Relaxed structures: ZrTiSe4

Superlattices of ZrTiSe4 and ZrTiS4 were built with (100) interfaces. Each has n planes of Se and then n of S, and n was varied. Each stands free: its atoms and lattice relaxed, so the two kinds of layer share one in-plane lattice. The two pure crystals are given unstrained, in the same structure.

ZrTiSe2S2 (Pm), 1 + 1 superlattice, relaxed in r2SCAN+D3(BJ) (VASP):
{"group": "Pm", "cell": {"a": 5.93, "b": 3.607, "c": 6.248, "beta": 90.12}, "sites": [["S", "1a", 0.2368, 0, 0.349], ["S", "1b", 0.2483, 0.5, 0.8184], ["Se", "1a", 0.7461, 0, 0.657], ["Se", "1b", 0.7413, 0.5, 0.1763], ["Ti", "1b", 0.0085, 0.5, 0.4992], ["Zr", "1a", 0.019, 0, 0.0002]]}

ZrTiSe2S2 (Pm), 1 + 1 superlattice, relaxed in rev-vdW-DF2 (VASP):
{"group": "Pm", "cell": {"a": 5.913, "b": 3.587, "c": 6.213, "beta": 90.1}, "sites": [["S", "1a", 0.2412, 0, 0.3488], ["S", "1b", 0.2532, 0.5, 0.8184], ["Se", "1a", 0.7408, 0, 0.6568], ["Se", "1b", 0.7354, 0.5, 0.1765], ["Ti", "1b", 0.0108, 0.5, 0.4995], ["Zr", "1a", 0.0187, 0, 0.9999]]}

ZrTiSe2S2 (P2/m), 2 + 2 superlattice, relaxed in rev-vdW-DF2 (VASP):
{"group": "P2/m", "cell": {"a": 6.214, "b": 3.59, "c": 11.818, "beta": 90.1}, "sites": [["S", "2m", 0.3501, 0, 0.8755], ["S", "2n", 0.1818, 0.5, 0.118], ["Se", "2m", 0.3416, 0, 0.3747], ["Se", "2n", 0.1762, 0.5, 0.6231], ["Ti", "2n", 0.4994, 0.5, 0.7596], ["Zr", "2m", 0.0005, 0, 0.7654]]}

ZrTiS4 (P2/m), relaxed in r2SCAN+D3(BJ) (VASP):
{"group": "P2/m", "cell": {"a": 5.752, "b": 3.543, "c": 6.138, "beta": 90.1}, "sites": [["S", "2m", 0.2432, 0, 0.3466], ["S", "2n", 0.2511, 0.5, 0.8202], ["Ti", "1f", 0, 0.5, 0.5], ["Zr", "1a", 0, 0, 0]]}

ZrTiS4 (P2/m), relaxed in rev-vdW-DF2 (VASP):
{"group": "P2/m", "cell": {"a": 5.719, "b": 3.528, "c": 6.113, "beta": 90.12}, "sites": [["S", "2m", 0.2478, 0, 0.3468], ["S", "2n", 0.2561, 0.5, 0.8202], ["Ti", "1f", 0, 0.5, 0.5], ["Zr", "1a", 0, 0, 0]]}
